Computed properties of VTeI (P21/m)

The starting structure is a calculated one from the Alexandria database (agm005635387).

We optimised the atoms and lattice with plane-wave HSE06+D3 in VASP, keeping the symmetry. We then ran PBEsol+SOC (VASP) on the result. For comparison we relaxed it with r2SCAN+D3(BJ) (VASP).

Computing times, on virtual CPUs of a shared Intel Xeon server
Method | k-points | One run
HSE06+D3 (VASP) | 3×4×3 | not given
r2SCAN+D3(BJ) (VASP) | 4×7×4 | not given
PBEsol+SOC (VASP) | 4×7×4 | not given
rSCAN (VASP) | 4×7×4 | not given
MVS (VASP) | 4×7×4 | not given
HSEsol (VASP) | 2×4×2 | not given
PBEsol+DMFT (w2dynamics) | 10×6×6 | 6.5 min on 8 CPUs
One run is the wall time to compute the 6-atom cell from scratch, at fixed geometry with those k-points, plus any analysis of its bands, orbitals and charges, which differs between methods. Semilocal runs correct the energies, forces and stresses of HSE06+D3 (VASP) for a coarse k-mesh, and a single run's time leaves them out. DMFT's k-points and times are for primitive cells, which can have fewer atoms, and one run covers its bands and all the iterations of its loop.

The formation energy's elemental references include the I2 molecule. HSE06+D3 (VASP): In tests on layered crystals, this functional mostly had a layer's own lattice within 1%, but put the layers 2 to 3% too far apart. The HSE06+D3 k-mesh is coarse, which can put its gap about 0.05 eV off. Bulk VTeI was computed with parallel spins. At its relaxed geometry under rev-vdW-DF2, one antiparallel start ends about 195 meV per magnetic atom higher, and no other order was tried. A review of the runs doubts the band gap from HSEsol (VASP), as the run may have ended in a false, metastable or unconverged electronic or spin state. A review of the runs doubts the band gap from HSE06+D3 (VASP), as the k-points may have missed a band edge, or a crossing of bands.

Monoclinic, P21/m (No. 11), with a = 6.537 Å, b = 3.930 Å, c = 6.806 Å, β = 90.6°
V 2e (0.205, 3/4, 0.498)
Te 2e (0.088, 1/4, 0.242)
I 2e (0.418, 1/4, 0.721)

Property | Method and value
Band gap (eV) | HSE06+D3 gives 1.12, r2SCAN+D3(BJ) gives 0.56, PBEsol+SOC gives 0.39
Formation energy (eV/atom) | r2SCAN+D3(BJ) gives −0.741
Spin moment per atom (μB) | HSE06+D3 gives 0.67, r2SCAN+D3(BJ) gives 0.67, PBEsol+SOC gives 0.67
Volume per atom (Å³) | HSE06+D3 gives 29.14, r2SCAN+D3(BJ) gives 28.97

In HSE06+D3 the valence edge is mainly Te p and I p. The machine-learned potential PET-OMat-S+D3(BJ) disagrees on the formation energy, giving −0.503 eV/atom. Rev-vdW-DF2 in the program VASP disagrees on the formation energy, giving −0.531 eV/atom. Dynamical mean-field theory (PBEsol+DMFT in w2dynamics; U = 5.8 eV and J = 0.64 eV on V d; a static U of 3 eV on I p and 2 eV on Te p) describes the paramagnet at 600 K. Such results depend on U and J, and some true Mott insulators stay metals. The paramagnet is a bad metal, in which d electrons of V scatter too strongly to form quasiparticles, so it has no mass enhancement. It has unscreened d moments of up to 2.2 μB.

At 0 K, rev-vdW-DF2 in the program VASP finds no imaginary vibration at the zone centre.